Trigonal ZrTiMo4N6 from first principles

The starting structure is that of MoN (P6_3/mmc), with 1/6 of the Mo replaced by Ti and 1/6 of the Mo replaced by Zr in one ordered arrangement.

How was it computed?
Structure relaxed by PBEsol in the program VASP. Relaxed separately: the machine-learned potential PET-OMAD-S.

Computing times, on virtual CPUs of a shared server
Method | k-points | One run
PBEsol (VASP) | 13×13×2 | 3.2 min on 2 CPUs
PET-OMAD-S | n/a | under 1 s on 1 CPU
One run is the wall time to compute the 12-atom cell from scratch, at fixed geometry with those k-points, plus any analysis of its bands, orbitals and charges, which differs between methods.

A machine-learned potential finds that this structure, once disturbed, distorts and gains at least 9 meV per atom. The density of states is a broadened average over interpolated bands, and can be 20% or more from the value at the Fermi level itself.

Where are the atoms?
The crystal is trigonal (P-3m1). Its primitive cell in POSCAR format:
ZrTiMo4N6
1.0
-1.4318 2.48 0
-1.4318 -2.48 0
0 0 17.0077
N Ti Zr Mo
6 1 1 4
Direct
0.6667 0.3333 0.7437
0.3333 0.6667 0.9074
0.6667 0.3333 0.0926
0.3333 0.6667 0.2563
0.6667 0.3333 0.4216
0.3333 0.6667 0.5784
0 0 0.5
0 0 0
0 0 0.6617
0 0 0.8273
0 0 0.1727
0 0 0.3383

What is known of its stability?
At 0 K, PET-OMAD-S finds it unstable, with imaginary vibration in a supercell of 48 atoms (down to 165i cm⁻¹).

What does the calculation predict?
Method | Formation energy (eV/atom) | Volume per atom (Å³) | Bulk modulus (GPa) | Density of states within 0.4 eV of E_F (states/eV per atom)
PBEsol | −0.956 | 10.07 | n/a | 0.36
PET-OMAD-S | −0.932 | 10.06 | 310 | n/a

It has no band gap in PBEsol, and the states at the Fermi level are mainly Mo d.